Relaxed structures: NiAgCu2

One point defect at a time was put into NiAgCu2: Cu vacancy; Cu-on-Ag antisite; H interstitial. The perfect cell has 32 atoms. Its lattice was held, and the atoms relaxed.

NiAgCu2 (I4/mmm), relaxed in r2SCAN:
{"group": "I4/mmm", "cell": {"a": 3.754, "c": 7.144}, "sites": [["Ag", "2a", 0, 0, 0], ["Cu", "4d", 0, 0.5, 0.25], ["Ni", "2b", 0, 0, 0.5]]}

NiAgCu2 (I4/mmm), relaxed in r2SCAN+rVV10:
{"group": "I4/mmm", "cell": {"a": 3.735, "c": 7.118}, "sites": [["Ag", "2a", 0, 0, 0], ["Cu", "4d", 0, 0.5, 0.25], ["Ni", "2b", 0, 0, 0.5]]}

A neutral Cu vacancy in NiAgCu2 (I4/mmm), 32-atom cell, relaxed in r2SCAN:
{"group": "I-4m2", "cell": {"a": 7.508, "c": 14.289}, "sites": [["Ag", "8i", 0, 0.2381, 0.8809], ["Ag", "8i", 0, 0.247, 0.3736], ["Cu", "2b", 0, 0, 0.5], ["Cu", "2c", 0, 0.5, 0.25], ["Cu", "2d", 0, 0.5, 0.75], ["Cu", "4e", 0, 0, 0.2489], ["Cu", "4f", 0, 0.5, 0.0006], ["Cu", "8g", 0.2461, 0.2461, 0.5], ["Cu", "8h", 0.246, 0.254, 0.75], ["Ni", "8i", 0, 0.2552, 0.6246], ["Ni", "8i", 0, 0.2564, 0.1265]]}

A neutral Cu vacancy in NiAgCu2 (I4/mmm), 32-atom cell, relaxed in PBEsol:
{"group": "I-4m2", "cell": {"a": 7.454, "c": 14.268}, "sites": [["Ag", "8i", 0, 0.2385, 0.8804], ["Ag", "8i", 0, 0.2471, 0.3738], ["Cu", "2b", 0, 0, 0.5], ["Cu", "2c", 0, 0.5, 0.25], ["Cu", "2d", 0, 0.5, 0.75], ["Cu", "4e", 0, 0, 0.249], ["Cu", "4f", 0, 0.5, 0.0005], ["Cu", "8g", 0.2467, 0.2467, 0.5], ["Cu", "8h", 0.2464, 0.2536, 0.75], ["Ni", "8i", 0, 0.2551, 0.6246], ["Ni", "8i", 0, 0.2559, 0.1261]]}

A neutral Cu vacancy in NiAgCu2 (I4/mmm), 32-atom cell, relaxed in r2SCAN+rVV10:
{"group": "I-4m2", "cell": {"a": 7.47, "c": 14.235}, "sites": [["Ag", "8i", 0, 0.253, 0.1237], ["Ag", "8i", 0, 0.2623, 0.6309], ["Cu", "2a", 0, 0, 0], ["Cu", "2b", 0, 0, 0.5], ["Cu", "2c", 0, 0.5, 0.25], ["Cu", "4e", 0, 0, 0.2495], ["Cu", "4f", 0, 0.5, 0.501], ["Cu", "8g", 0.246, 0.246, 0.5], ["Cu", "8h", 0.2463, 0.2537, 0.25], ["Ni", "8i", 0, 0.2438, 0.8762], ["Ni", "8i", 0, 0.2446, 0.3746]]}

A neutral Cu-on-Ag antisite in NiAgCu2 (I4/mmm), 32-atom cell, relaxed in r2SCAN:
{"group": "I4/mmm", "cell": {"a": 7.508, "c": 14.289}, "sites": [["Ag", "2b", 0, 0, 0.5], ["Ag", "4c", 0, 0.5, 0], ["Ag", "8f", 0.25, 0.25, 0.25], ["Cu", "2a", 0, 0, 0], ["Cu", "16n", 0, 0.2423, 0.1224], ["Cu", "16n", 0, 0.2512, 0.3755], ["Ni", "4d", 0, 0.5, 0.25], ["Ni", "4e", 0, 0, 0.2513], ["Ni", "8h", 0.2443, 0.2443, 0]]}

A neutral Cu-on-Ag antisite in NiAgCu2 (I4/mmm), 32-atom cell, relaxed in PBEsol:
{"group": "I4/mmm", "cell": {"a": 7.454, "c": 14.268}, "sites": [["Ag", "2b", 0, 0, 0.5], ["Ag", "4c", 0, 0.5, 0], ["Ag", "8f", 0.25, 0.25, 0.25], ["Cu", "2a", 0, 0, 0], ["Cu", "16n", 0, 0.2429, 0.1226], ["Cu", "16n", 0, 0.2512, 0.3754], ["Ni", "4d", 0, 0.5, 0.25], ["Ni", "4e", 0, 0, 0.2511], ["Ni", "8h", 0.2447, 0.2447, 0]]}

A neutral Cu-on-Ag antisite in NiAgCu2 (I4/mmm), 32-atom cell, relaxed in r2SCAN+rVV10:
{"group": "I4/mmm", "cell": {"a": 7.47, "c": 14.235}, "sites": [["Ag", "2b", 0, 0, 0.5], ["Ag", "4c", 0, 0.5, 0], ["Ag", "8f", 0.25, 0.25, 0.25], ["Cu", "2a", 0, 0, 0], ["Cu", "16n", 0, 0.2425, 0.1224], ["Cu", "16n", 0, 0.2512, 0.3755], ["Ni", "4d", 0, 0.5, 0.25], ["Ni", "4e", 0, 0, 0.2513], ["Ni", "8h", 0.2445, 0.2445, 0]]}

A neutral H interstitial in NiAgCu2 (I4/mmm), 32-atom cell, relaxed in r2SCAN:
{"group": "I4mm", "cell": {"a": 7.508, "c": 14.289}, "sites": [["Ag", "2a", 0, 0, 0.4956], ["Ag", "2a", 0, 0, 0.9979], ["Ag", "4b", 0, 0.5, 0.0001], ["Ag", "8c", 0.2491, 0.2491, 0.2496], ["Cu", "8d", 0, 0.2485, 0.124], ["Cu", "8d", 0, 0.2521, 0.3741], ["Cu", "8d", 0, 0.2522, 0.6242], ["Cu", "8d", 0, 0.2525, 0.8746], ["H", "2a", 0, 0, 0.6483], ["Ni", "2a", 0, 0, 0.2493], ["Ni", "2a", 0, 0, 0.7565], ["Ni", "4b", 0, 0.5, 0.249], ["Ni", "8c", 0.2494, 0.2494, 0.9984]]}

A neutral H interstitial in NiAgCu2 (I4/mmm), 32-atom cell, relaxed in PBEsol:
{"group": "I4mm", "cell": {"a": 7.454, "c": 14.268}, "sites": [["Ag", "2a", 0, 0, 0.4961], ["Ag", "2a", 0, 0, 0.9982], ["Ag", "4b", 0, 0.5, 0.4999], ["Ag", "8c", 0.2492, 0.2492, 0.2496], ["Cu", "8d", 0, 0.2486, 0.1241], ["Cu", "8d", 0, 0.2517, 0.3742], ["Cu", "8d", 0, 0.2521, 0.8746], ["Cu", "8d", 0, 0.2525, 0.6243], ["H", "2a", 0, 0, 0.6454], ["Ni", "2a", 0, 0, 0.2495], ["Ni", "2a", 0, 0, 0.7557], ["Ni", "4b", 0, 0.5, 0.2493], ["Ni", "8c", 0.2494, 0.2494, 0.9985]]}

A neutral H interstitial in NiAgCu2 (I4/mmm), 32-atom cell, relaxed in r2SCAN+rVV10:
{"group": "I4mm", "cell": {"a": 7.47, "c": 14.235}, "sites": [["Ag", "2a", 0, 0, 0.4957], ["Ag", "2a", 0, 0, 0.9979], ["Ag", "4b", 0, 0.5, 0.5], ["Ag", "8c", 0.2491, 0.2491, 0.2496], ["Cu", "8d", 0, 0.2485, 0.124], ["Cu", "8d", 0, 0.2519, 0.3741], ["Cu", "8d", 0, 0.2524, 0.6242], ["Cu", "8d", 0, 0.2525, 0.8746], ["H", "2a", 0, 0, 0.648], ["Ni", "2a", 0, 0, 0.2494], ["Ni", "2a", 0, 0, 0.7566], ["Ni", "4b", 0, 0.5, 0.2491], ["Ni", "8c", 0.2494, 0.2494, 0.9984]]}
